Relaxed structures: In2PSb

In In2PSb, one In atom in 18 (next to 3 P and 1 Sb) was replaced by Cd, Sn or Hg. All runs used one cell of 36 atoms, in which the atoms and the lattice relaxed.

Cd substituting for In (next to 3 P and 1 Sb) in In2PSb (P3m1), 1 in 18, relaxed in PBEsol (VASP):
{"group": "R3m", "cell": {"a": 13.023, "c": 21.795}, "sites": [["Cd", "3a", 0, 0, 0.4036], ["In", "3a", 0, 0, 0.0661], ["In", "3a", 0, 0, 0.7325], ["In", "9b", 0.2175, 0.1088, 0.2168], ["In", "9b", 0.221, 0.4421, 0.2174], ["In", "9b", 0.2217, 0.4434, 0.5503], ["In", "18c", 0.0026, 0.3336, 0.0673], ["P", "9b", 0.2219, 0.4437, 0.4335], ["P", "9b", 0.222, 0.4441, 0.1013], ["P", "9b", 0.2222, 0.4444, 0.7668], ["Sb", "3a", 0, 0, 0.2739], ["Sb", "3a", 0, 0, 0.6026], ["Sb", "3a", 0, 0, 0.936], ["Sb", "18c", 0.0017, 0.3337, 0.9372]]}

Sn substituting for In (next to 3 P and 1 Sb) in In2PSb (P3m1), 1 in 18, relaxed in PBEsol (VASP):
{"group": "R3m", "cell": {"a": 13.179, "c": 21.557}, "sites": [["In", "3a", 0, 0, 0.0677], ["In", "3a", 0, 0, 0.7329], ["In", "9b", 0.2211, 0.4422, 0.8867], ["In", "9b", 0.2213, 0.1107, 0.8854], ["In", "9b", 0.2222, 0.4443, 0.2183], ["In", "18c", 0.0007, 0.3358, 0.4002], ["P", "9b", 0.2206, 0.4412, 0.0995], ["P", "9b", 0.2214, 0.1107, 0.767], ["P", "9b", 0.2217, 0.1108, 0.1015], ["Sb", "3a", 0, 0, 0.2687], ["Sb", "3a", 0, 0, 0.6015], ["Sb", "3a", 0, 0, 0.9366], ["Sb", "18c", 0.0006, 0.3326, 0.6025], ["Sn", "3a", 0, 0, 0.4014]]}

Hg substituting for In (next to 3 P and 1 Sb) in In2PSb (P3m1), 1 in 18, relaxed in PBEsol (VASP):
{"group": "R3m", "cell": {"a": 13.022, "c": 21.801}, "sites": [["Hg", "3a", 0, 0, 0.4042], ["In", "3a", 0, 0, 0.066], ["In", "3a", 0, 0, 0.7326], ["In", "9b", 0.2171, 0.1086, 0.2166], ["In", "9b", 0.2212, 0.4424, 0.2175], ["In", "9b", 0.2217, 0.4433, 0.5504], ["In", "18c", 0.0027, 0.3339, 0.0672], ["P", "9b", 0.2218, 0.4437, 0.4336], ["P", "9b", 0.2219, 0.111, 0.4347], ["P", "9b", 0.2222, 0.4444, 0.7666], ["Sb", "3a", 0, 0, 0.2742], ["Sb", "3a", 0, 0, 0.6028], ["Sb", "3a", 0, 0, 0.9359], ["Sb", "18c", 0.002, 0.3339, 0.9371]]}
